Relaxed structures: InGa6As7

In InGa6As7, one As atom in 35 (site 4 of 4) was replaced by Ge or Sb. All runs used one cell of 70 atoms, in which the atoms and the lattice relaxed.

Ge substituting for As (site 4 of 4) in InGa6As7 (I-4m2), 1 in 35, relaxed in r2SCAN:
70
Lattice="-4.0458 -8.0736 0 8.0922 -4.0371 0 -2.0232 6.0553 20.1611" pbc="T T T"
In 2.023 -10.033 0.008
In 2.023 -6.115 0.008
In 6.061 -6.062 0
In 2.031 -2.012 0
As 2.034 -4.044 1.637
As 6.058 -4.03 1.637
As -2.04 -8.07 1.658
Ge 2.023 -8.074 1.674
As -2.006 -4.04 1.658
Ga 0.021 -8.072 3.014
Ga 4.026 -8.075 3.014
Ga 0.019 -4.042 3.037
Ga 4.046 -4.037 3.045
Ga -0.019 0.005 3.037
As -4.035 -6.051 4.458
As -0.011 -6.059 4.458
As 4.06 -6.061 4.456
As 0 -2.018 4.453
As 4.033 -2.013 4.456
Ga 2.024 -6.056 5.845
Ga 6.068 -2.018 5.845
Ga -2.023 -6.055 5.867
Ga -2.021 -2.014 5.862
Ga 2.021 -2.023 5.862
As 2.023 -8.074 7.262
As -2.025 -4.034 7.274
As 2.019 -4.043 7.27
As 6.073 -4.031 7.27
As 2.025 -0.003 7.274
Ga -4.05 -4.035 8.672
Ga -0.002 -4.039 8.675
Ga 4.046 -4.037 8.669
Ga 0.002 0.002 8.675
Ga 4.05 -0.002 8.672
As 0 -6.058 10.083
As 4.045 -6.054 10.082
As 0 -2.018 10.083
As 4.048 -2.02 10.082
As 0 2.021 10.083
Ga -2.023 -6.055 11.488
Ga 2.023 -6.054 11.487
Ga -2.024 -2.019 11.486
Ga 2.024 -2.018 11.486
Ga 6.07 -2.02 11.487
As -2.02 -4.037 12.895
As 2.024 -4.035 12.895
As -2.024 -0.002 12.895
As 2.021 0 12.895
As 6.069 0 12.893
Ga -4.045 -4.039 14.299
Ga 0.002 -4.032 14.304
Ga 4.046 -4.037 14.303
Ga -0.002 -0.005 14.304
Ga 4.045 0.002 14.299
As 0.004 -6.054 15.706
As -4.044 -2.022 15.706
As 0 -2.018 15.717
As 4.044 -2.015 15.706
As -0.003 2.017 15.706
Ga 2.028 -6.058 17.118
Ga -2.028 -2.017 17.128
Ga 2.028 -2.019 17.128
Ga -2.028 2.021 17.118
Ga 2.023 2.018 17.111
As -2.017 -4.046 18.511
As 2.019 -4.046 18.513
As -2.019 0.009 18.513
As 2.018 0.009 18.511
As -2.023 4.037 18.521
In -4.046 0 20.158

Ge substituting for As (site 4 of 4) in InGa6As7 (I-4m2), 1 in 35, relaxed in PBEsol:
70
Lattice="-4.04 -8.0642 0 8.0801 -4.0322 0 -2.02 6.0482 20.1067" pbc="T T T"
In 2.019 -10.025 0.016
In 2.021 -6.104 0.016
In 6.051 -6.061 0.001
In 2.029 -2.004 0.001
As 2.032 -4.034 1.624
As 6.048 -4.031 1.624
As -2.038 -8.057 1.65
Ge 2.02 -8.064 1.663
As -2.002 -4.039 1.65
Ga 0.018 -8.062 3
Ga 4.022 -8.066 3
Ga 0.023 -4.037 3.023
Ga 4.04 -4.032 3.031
Ga -0.023 0.004 3.023
As -0.011 -6.053 4.44
As 4.054 -6.055 4.438
As -4.029 -6.044 4.44
As 0 -2.016 4.437
As 4.026 -2.009 4.438
Ga -2.02 -6.048 5.848
Ga 2.022 -6.049 5.825
Ga -2.018 -2.011 5.844
Ga 2.018 -2.022 5.844
Ga 6.058 -2.015 5.825
As 2.02 -8.064 7.24
As 2.016 -4.039 7.248
As 6.064 -4.025 7.248
As -2.023 -4.029 7.252
As 2.023 -0.004 7.252
Ga -4.045 -4.03 8.647
Ga 4.04 -4.032 8.644
Ga 4.045 -0.002 8.647
Ga -0.002 -4.034 8.65
Ga 0.002 0.002 8.65
As 0 -6.051 10.055
As 4.038 -6.047 10.054
As 0 -2.016 10.055
As 4.042 -2.018 10.054
As 0 2.019 10.055
Ga -2.02 -6.048 11.457
Ga 2.02 -6.046 11.458
Ga -2.021 -2.017 11.456
Ga 2.021 -2.015 11.456
Ga 6.061 -2.018 11.458
As -2.017 -4.033 12.861
As 2.021 -4.03 12.862
As -2.021 -0.002 12.862
As 2.017 0 12.861
As 6.06 0 12.86
Ga -4.039 -4.035 14.263
Ga 0.002 -4.027 14.268
Ga 4.04 -4.032 14.268
Ga -0.002 -0.005 14.268
Ga 4.039 0.003 14.263
As 0.003 -6.046 15.667
As -4.037 -2.02 15.668
As 0 -2.016 15.679
As 4.037 -2.012 15.668
As -0.003 2.014 15.667
Ga 2.025 -6.051 17.076
Ga -2.024 -2.015 17.089
Ga 2.024 -2.017 17.089
Ga -2.025 2.019 17.076
Ga 2.02 2.016 17.07
As -2.012 -4.041 18.468
As 2.012 -4.042 18.471
As -2.012 0.01 18.471
As 2.012 0.009 18.468
As -2.02 4.032 18.477
In -4.04 0 20.101

Sb substituting for As (site 4 of 4) in InGa6As7 (I-4m2), 1 in 35, relaxed in r2SCAN:
70
Lattice="-4.055 -8.1065 0 8.11 -4.0533 0 -2.0275 6.0799 20.1668" pbc="T T T"
In -2.027 -6.08 0.005
In 6.082 -6.104 0
In 2.028 -2.002 0
Sb 2.028 -8.106 1.624
As 6.07 -4.083 1.639
As 2.04 -4.024 1.639
As -2.071 -8.095 1.653
As -1.984 -4.064 1.653
Ga 0.027 -4.053 3.046
Ga 4.055 -4.053 3.039
Ga -0.027 -0.001 3.046
Ga -0.105 -8.105 3.114
Ga 4.16 -8.108 3.114
As -4.041 -6.095 4.485
As -0.014 -6.065 4.485
As 4.074 -6.064 4.481
As 0 -2.027 4.462
As 4.036 -2.042 4.481
Ga -2.027 -6.08 5.901
Ga 2.03 -6.086 5.87
Ga -2.017 -2.015 5.885
Ga 2.017 -2.039 5.885
Ga 6.08 -2.02 5.87
As 2.028 -8.106 7.28
As 2.021 -4.063 7.285
As -2.032 -4.045 7.289
As 6.089 -4.043 7.285
As 2.032 -0.008 7.289
Ga -0.004 -4.057 8.689
Ga 4.055 -4.053 8.682
Ga -4.058 -4.05 8.688
Ga 0.004 0.004 8.689
Ga 4.058 -0.004 8.688
As -0.001 -6.083 10.091
As 4.053 -6.078 10.089
As 0 -2.027 10.089
As 4.057 -2.029 10.089
As 0.001 2.03 10.091
Ga -2.027 -6.08 11.492
Ga 2.027 -6.078 11.493
Ga -2.029 -2.028 11.491
Ga 2.029 -2.025 11.491
Ga 6.083 -2.028 11.493
As -2.024 -4.055 12.894
As 2.03 -4.05 12.894
As -2.03 -0.003 12.894
As 2.024 0.001 12.894
As 6.082 0 12.894
Ga -4.052 -4.058 14.294
Ga 4.055 -4.053 14.301
Ga 0.005 -4.05 14.298
Ga -0.005 -0.003 14.298
Ga 4.052 0.005 14.294
As 0.01 -6.075 15.698
As -4.047 -2.034 15.698
As 0 -2.027 15.708
As 4.047 -2.019 15.698
As -0.01 2.021 15.698
Ga 2.042 -6.092 17.105
Ga -2.025 -2.026 17.115
Ga 2.025 -2.028 17.115
Ga -2.042 2.038 17.105
Ga 2.027 2.027 17.084
As -2.053 -4.068 18.488
As 2.053 -4.07 18.492
As -2.053 0.017 18.492
As 2.053 0.015 18.488
As -2.028 4.053 18.52
In -0.002 -4.159 20.073
In 0.002 0.106 20.073

Sb substituting for As (site 4 of 4) in InGa6As7 (I-4m2), 1 in 35, relaxed in PBEsol:
70
Lattice="-4.0476 -8.0932 0 8.0954 -4.0467 0 -2.0239 6.07 20.1219" pbc="T T T"
In -2.024 -6.07 0.006
In 6.072 -6.094 0.002
In 2.024 -2 0.002
As -2.066 -8.083 1.645
Sb 2.024 -8.093 1.618
As -1.981 -4.057 1.645
As 6.059 -4.074 1.63
As 2.036 -4.019 1.63
Ga 0.028 -4.047 3.035
Ga 4.048 -4.047 3.027
Ga -0.027 0 3.035
Ga -0.104 -8.092 3.105
Ga 4.152 -8.095 3.105
As 0 -2.023 4.448
As -4.033 -6.085 4.472
As -0.014 -6.055 4.472
As 4.067 -6.053 4.468
As 4.028 -2.04 4.468
Ga -2.024 -6.07 5.887
Ga 2.026 -6.076 5.854
Ga -2.012 -2.011 5.869
Ga 2.013 -2.036 5.869
Ga 6.069 -2.017 5.854
As 2.024 -8.093 7.262
As 2.017 -4.057 7.267
As -2.029 -4.038 7.271
As 6.078 -4.036 7.267
As 2.029 -0.009 7.271
Ga -0.004 -4.051 8.669
Ga -4.051 -4.043 8.668
Ga 4.048 -4.047 8.661
Ga 0.004 0.004 8.669
Ga 4.051 -0.004 8.668
As -0.001 -6.074 10.069
As 4.045 -6.067 10.067
As 0 -2.023 10.066
As 4.05 -2.026 10.067
As 0.001 2.027 10.069
Ga -2.024 -6.07 11.467
Ga 2.023 -6.068 11.468
Ga -2.025 -2.025 11.465
Ga 2.025 -2.021 11.465
Ga 6.072 -2.025 11.468
As -2.02 -4.048 12.867
As 2.026 -4.043 12.867
As -2.026 -0.003 12.867
As 2.02 0.001 12.867
As 6.072 0 12.867
Ga -4.044 -4.052 14.264
Ga 0.005 -4.043 14.268
Ga 4.048 -4.047 14.272
Ga -0.005 -0.004 14.268
Ga 4.044 0.005 14.264
As 0.011 -6.064 15.666
As -4.039 -2.031 15.666
As 0 -2.023 15.676
As 4.039 -2.015 15.666
As -0.011 2.018 15.666
Ga 2.024 2.023 17.049
Ga 2.038 -6.083 17.071
Ga -2.021 -2.022 17.081
Ga 2.021 -2.024 17.081
Ga -2.038 2.036 17.071
As -2.051 -4.061 18.451
As 2.051 -4.063 18.455
As -2.051 0.017 18.455
As 2.051 0.015 18.451
As -2.024 4.047 18.484
In -0.002 -4.151 20.027
In 0.002 0.105 20.027
